Relaxed structures: Mo3WS4Se4

In Mo3WS4Se4, one Se atom in 8 (next to 3 Mo) was replaced by P, Br or Sb. All runs used one cell of 24 atoms, in which the atoms and the lattice relaxed.

Mo3WS4Se4 (R3m), relaxed in r2SCAN+D3(BJ) (VASP):
{"group": "R3m", "cell": {"a": 6.475, "c": 18.905}, "sites": [["Mo", "9b", 0.0011, 0.5005, 0.9977], ["S", "3a", 0, 0, 0.2506], ["S", "9b", 0.167, 0.334, 0.5839], ["Se", "3a", 0, 0, 0.4207], ["Se", "9b", 0.1667, 0.3334, 0.7538], ["W", "3a", 0, 0, 0.9973]]}

Mo3WS4Se4 (R3m), relaxed in PBE+D3(BJ) (VASP):
{"group": "R3m", "cell": {"a": 6.436, "c": 18.426}, "sites": [["Mo", "9b", 0.1671, 0.3343, 0.8359], ["S", "3a", 0, 0, 0.2522], ["S", "9b", 0.0001, 0.5001, 0.2523], ["Se", "3a", 0, 0, 0.0763], ["Se", "9b", 0.1668, 0.3337, 0.4097], ["W", "3a", 0, 0, 0.503]]}

P substituting for Se (next to 3 Mo) in Mo3WS4Se4 (R3m), 1 in 8, relaxed in r2SCAN+D3(BJ) (VASP):
{"group": "R3m", "cell": {"a": 6.488, "c": 36.941}, "sites": [["Mo", "9b", 0.0009, 0.5005, 0.5019], ["Mo", "9b", 0.0048, 0.5024, 0.0003], ["P", "3a", 0, 0, 0.2919], ["S", "3a", 0, 0, 0.3752], ["S", "3a", 0, 0, 0.876], ["S", "9b", 0.0012, 0.5006, 0.8762], ["S", "9b", 0.1683, 0.3367, 0.7075], ["Se", "3a", 0, 0, 0.7893], ["Se", "9b", 0.001, 0.5005, 0.288], ["Se", "9b", 0.1669, 0.3339, 0.1229], ["W", "3a", 0, 0, 0.0001], ["W", "3a", 0, 0, 0.5023]]}

P substituting for Se (next to 3 Mo) in Mo3WS4Se4 (R3m), 1 in 8, relaxed in PBE+D3(BJ) (VASP):
{"group": "R3m", "cell": {"a": 6.447, "c": 35.952}, "sites": [["Mo", "9b", 0.167, 0.334, 0.3312], ["Mo", "9b", 0.1687, 0.3373, 0.8331], ["P", "3a", 0, 0, 0.21], ["S", "3a", 0, 0, 0.1236], ["S", "3a", 0, 0, 0.6225], ["S", "9b", 0.0024, 0.5012, 0.1244], ["S", "9b", 0.168, 0.3359, 0.9555], ["Se", "3a", 0, 0, 0.7123], ["Se", "9b", 0.0004, 0.5002, 0.712], ["Se", "9b", 0.1674, 0.3348, 0.547], ["W", "3a", 0, 0, 0.4998], ["W", "3a", 0, 0, 0.9973]]}

Br substituting for Se (next to 3 Mo) in Mo3WS4Se4 (R3m), 1 in 8, spin-polarized, relaxed in r2SCAN+D3(BJ) (VASP):
{"group": "R3m", "cell": {"a": 6.478, "c": 37.914}, "sites": [["Br", "3a", 0, 0, 0.7145], ["Mo", "9b", 0.0001, 0.5001, 0.9981], ["Mo", "9b", 0.1672, 0.3343, 0.8323], ["S", "3a", 0, 0, 0.1255], ["S", "3a", 0, 0, 0.6252], ["S", "9b", 0.0011, 0.5005, 0.1256], ["S", "9b", 0.168, 0.336, 0.9582], ["Se", "3a", 0, 0, 0.2103], ["Se", "9b", 0.0008, 0.5004, 0.7096], ["Se", "9b", 0.1667, 0.3333, 0.5436], ["W", "3a", 0, 0, 0.4989], ["W", "3a", 0, 0, 0.998]]}

Br substituting for Se (next to 3 Mo) in Mo3WS4Se4 (R3m), 1 in 8, spin-polarized, relaxed in PBE+D3(BJ) (VASP) (doubtful):
{"group": "R3m", "cell": {"a": 6.432, "c": 37.013}, "sites": [["Br", "3a", 0, 0, 0.2153], ["Mo", "9b", 0.1669, 0.3337, 0.8314], ["Mo", "9b", 0.1672, 0.3343, 0.3322], ["S", "3a", 0, 0, 0.1237], ["S", "3a", 0, 0, 0.6241], ["S", "9b", 0.0005, 0.5002, 0.6242], ["S", "9b", 0.1684, 0.3369, 0.4568], ["Se", "3a", 0, 0, 0.7119], ["Se", "9b", 0.0005, 0.5002, 0.2112], ["Se", "9b", 0.1668, 0.3336, 0.0452], ["W", "3a", 0, 0, 0.4979], ["W", "3a", 0, 0, 0.9987]]}

Sb substituting for Se (next to 3 Mo) in Mo3WS4Se4 (R3m), 1 in 8, relaxed in r2SCAN+D3(BJ) (VASP):
{"group": "R3m", "cell": {"a": 6.519, "c": 37.392}, "sites": [["Mo", "9b", 0.0009, 0.5005, 0.0004], ["Mo", "9b", 0.1676, 0.3353, 0.8366], ["S", "3a", 0, 0, 0.3742], ["S", "3a", 0, 0, 0.8754], ["S", "9b", 0.1677, 0.3353, 0.7072], ["S", "9b", 0.1686, 0.3371, 0.2095], ["Sb", "3a", 0, 0, 0.7838], ["Se", "3a", 0, 0, 0.2886], ["Se", "9b", 0.0005, 0.5003, 0.2885], ["Se", "9b", 0.1667, 0.3334, 0.1244], ["W", "3a", 0, 0, 0.0001], ["W", "3a", 0, 0, 0.5028]]}

Sb substituting for Se (next to 3 Mo) in Mo3WS4Se4 (R3m), 1 in 8, relaxed in PBE+D3(BJ) (VASP):
{"group": "R3m", "cell": {"a": 6.472, "c": 36.406}, "sites": [["Mo", "9b", 0.0018, 0.5009, 0.4971], ["Mo", "9b", 0.1671, 0.3341, 0.3323], ["S", "3a", 0, 0, 0.1234], ["S", "3a", 0, 0, 0.6238], ["S", "9b", 0.001, 0.5005, 0.6241], ["S", "9b", 0.0027, 0.5013, 0.1227], ["Sb", "3a", 0, 0, 0.2185], ["Se", "3a", 0, 0, 0.7126], ["Se", "9b", 0.1669, 0.3337, 0.5444], ["Se", "9b", 0.1671, 0.3343, 0.046], ["W", "3a", 0, 0, 0.4976], ["W", "3a", 0, 0, 0.9992]]}
